Relaxed structures: NiPd

Films of NiPd with (11-20) faces were cut to different thicknesses. Each has the bulk's composition, and bare surfaces. Indices refer to the conventional cell of the ordered crystal (R-3m). On the cubic axes of the simpler crystal in which Ni and Pd aren't told apart, (11-20) is of the type {110}. The in-plane lattice was held at the bulk's, and all atoms relaxed.

The (11-20) surface of NiPd (R-3m), 3.9 Å film, spin-polarized, relaxed in LDA (Quantum ESPRESSO):
6
Lattice="4.3954 -0.0024 0 -1.573 4.2777 0 0 0 15.6297" pbc="T T F"
Pd -0.787 2.139 6.493
Ni 2.198 -0.001 6.689
Pd 0 0 7.815
Ni 1.411 2.138 7.815
Ni 2.198 -0.001 8.94
Pd -0.787 2.139 9.136

The (11-20) surface of NiPd (R-3m), 5.3 Å film, spin-polarized, relaxed in LDA (Quantum ESPRESSO):
8
Lattice="4.3954 -0.0024 0 -1.573 4.2777 0 0 0 16.9446" pbc="T T F"
Pd -0.787 2.139 6.459
Ni 2.198 -0.001 6.805
Ni 1.411 2.138 7.741
Pd 0 0 7.791
Ni 2.198 -0.001 9.204
Pd -0.787 2.139 9.154
Ni 1.411 2.138 10.14
Pd 0 0 10.486

The (11-20) surface of NiPd (R-3m), 6.6 Å film, spin-polarized, relaxed in LDA (Quantum ESPRESSO):
10
Lattice="4.3954 -0.0024 0 -1.573 4.2777 0 0 0 18.2595" pbc="T T F"
Pd -0.787 2.139 6.486
Ni 2.198 -0.001 6.783
Pd 0 0 7.76
Ni 1.411 2.138 7.816
Ni 2.198 -0.001 9.13
Pd -0.787 2.139 9.13
Ni 1.411 2.138 10.443
Pd 0 0 10.499
Ni 2.198 -0.001 11.476
Pd -0.787 2.139 11.773

The (11-20) surface of NiPd (R-3m), 7.9 Å film, spin-polarized, relaxed in LDA (Quantum ESPRESSO):
12
Lattice="4.3954 -0.0024 0 -1.573 4.2777 0 0 0 19.5743" pbc="T T F"
Pd -0.787 2.139 6.463
Ni 2.198 -0.001 6.807
Pd 0 0 7.765
Ni 1.411 2.138 7.832
Pd -0.787 2.139 9.11
Ni 2.198 -0.001 9.184
Ni 1.411 2.138 10.39
Pd 0 0 10.464
Ni 2.198 -0.001 11.742
Pd -0.787 2.139 11.81
Ni 1.411 2.138 12.767
Pd 0 0 13.111
